Cubic ScB6 from first principles

This crystal was modelled from YB6 (Pm-3m) by replacing Y by Sc.

VASP relaxed the cell in PBEsol, with PBE PAW potentials (B, Sc_sv), a 520 eV cutoff, Gaussian smearing of 0.1 eV. A copy was also relaxed with the machine-learned potential MACE-MPA-0 and WC (Quantum ESPRESSO).

Computing times, on virtual CPUs of a shared Intel Xeon server
Method | k-points | One run
PBEsol (VASP) | 10×10×10 | not given
WC (Quantum ESPRESSO) | 10×10×10 | 46 s on 1 CPU
r2SCAN (GPAW) | 10×10×10 | not given
MACE-MPA-0 | n/a | under 1 s on 1 CPU
One run is the wall time to compute the 7-atom cell from scratch, at fixed geometry with those k-points, plus any analysis of its bands, orbitals and charges, which differs between methods.

A machine-learned potential finds that this structure, once disturbed, distorts and gains at least 50 meV per atom. The density of states is a broadened average over interpolated bands, and can be 20% or more from the value at the Fermi level itself.

Property | PBEsol | MACE-MPA-0 | WC
Formation energy (eV/atom) | −0.185 | −0.218 | −0.197
Volume per atom (Å³) | 9.50 | 9.68 | 9.45
Density of states at E_F (states/eV per atom) | 0.18 | n/a | 0.18
Highest phonon at Γ (cm⁻¹) | n/a | 1375 | 1399

It has no band gap in PBEsol, and the states at the Fermi level are mainly Sc d.

At 0 K, PBEsol finds almost no stiffness against one strain.

data_ScB6
_symmetry_space_group_name_H-M 'Pm-3m'
_symmetry_Int_Tables_number 221
_cell_length_a 4.052
_cell_length_b 4.052
_cell_length_c 4.052
_cell_angle_alpha 90
_cell_angle_beta 90
_cell_angle_gamma 90
loop_
_atom_site_label
_atom_site_fract_x
_atom_site_fract_y
_atom_site_fract_z
B1 0.1985 0.5 0.5
Sc1 0 0 0